Relaxed structures: ZrWN2

Superlattices of ZrWN2 and ZrMoN2 were built with (0001) interfaces. Each has n planes of W and then n of Mo, and n was varied. Each stands free: its atoms and lattice relaxed, so the two kinds of layer share one in-plane lattice. The two pure crystals are given unstrained, in the same structure.

ZrWN2 (P-6m2), relaxed in PW91 (Quantum ESPRESSO):
{"group": "P-6m2", "cell": {"a": 3.671, "c": 4.425}, "sites": [["N", "1a", 0, 0, 0], ["N", "1d", "1/3", "2/3", 0.5], ["W", "1c", "1/3", "2/3", 0], ["Zr", "1b", 0, 0, 0.5]]}

Zr2MoWN4 (P-6m2), 1 + 1 superlattice, relaxed in PW91 (Quantum ESPRESSO):
{"group": "P-6m2", "cell": {"a": 3.664, "c": 8.891}, "sites": [["Mo", "1e", "2/3", "1/3", 0], ["N", "1c", "1/3", "2/3", 0], ["N", "1d", "1/3", "2/3", 0.5], ["N", "2i", "2/3", "1/3", 0.2521], ["W", "1f", "2/3", "1/3", 0.5], ["Zr", "2h", "1/3", "2/3", 0.2484]]}

Zr2MoWN4 (P-6m2), 1 + 1 superlattice, relaxed in r2SCAN (VASP):
{"group": "P-6m2", "cell": {"a": 3.646, "c": 8.893}, "sites": [["Mo", "1e", "2/3", "1/3", 0], ["N", "1c", "1/3", "2/3", 0], ["N", "1d", "1/3", "2/3", 0.5], ["N", "2i", "2/3", "1/3", 0.2522], ["W", "1f", "2/3", "1/3", 0.5], ["Zr", "2h", "1/3", "2/3", 0.2488]]}

Zr2MoWN4 (P-6m2), 2 + 2 superlattice, relaxed in PBE (VASP):
{"group": "P-6m2", "cell": {"a": 3.667, "c": 17.757}, "sites": [["Mo", "2i", "2/3", "1/3", 0.1262], ["N", "1e", "2/3", "1/3", 0], ["N", "1f", "2/3", "1/3", 0.5], ["N", "2h", "1/3", "2/3", 0.1249], ["N", "2h", "1/3", "2/3", 0.375], ["N", "2i", "2/3", "1/3", 0.2521], ["W", "2i", "2/3", "1/3", 0.376], ["Zr", "1c", "1/3", "2/3", 0], ["Zr", "1d", "1/3", "2/3", 0.5], ["Zr", "2h", "1/3", "2/3", 0.2492]]}

Zr2MoWN4 (P-6m2), 3 + 3 superlattice, relaxed in PBE (VASP):
{"group": "P-6m2", "cell": {"a": 3.671, "c": 26.574}, "sites": [["Mo", "1e", "2/3", "1/3", 0], ["Mo", "2i", "2/3", "1/3", 0.1682], ["N", "1c", "1/3", "2/3", 0], ["N", "1d", "1/3", "2/3", 0.5], ["N", "2h", "1/3", "2/3", 0.1667], ["N", "2h", "1/3", "2/3", 0.3334], ["N", "2i", "2/3", "1/3", 0.0842], ["N", "2i", "2/3", "1/3", 0.2524], ["N", "2i", "2/3", "1/3", 0.4176], ["W", "1f", "2/3", "1/3", 0.5], ["W", "2i", "2/3", "1/3", 0.3349], ["Zr", "2h", "1/3", "2/3", 0.0834], ["Zr", "2h", "1/3", "2/3", 0.2496], ["Zr", "2h", "1/3", "2/3", 0.4167]]}

ZrMoN2 (P-6m2), relaxed in PBE (VASP):
{"group": "P-6m2", "cell": {"a": 3.655, "c": 4.468}, "sites": [["Mo", "1c", "1/3", "2/3", 0], ["N", "1a", 0, 0, 0], ["N", "1d", "1/3", "2/3", 0.5], ["Zr", "1b", 0, 0, 0.5]]}

ZrMoN2 (P-6m2), relaxed in PW91 (Quantum ESPRESSO):
{"group": "P-6m2", "cell": {"a": 3.656, "c": 4.47}, "sites": [["Mo", "1c", "1/3", "2/3", 0], ["N", "1a", 0, 0, 0], ["N", "1d", "1/3", "2/3", 0.5], ["Zr", "1b", 0, 0, 0.5]]}
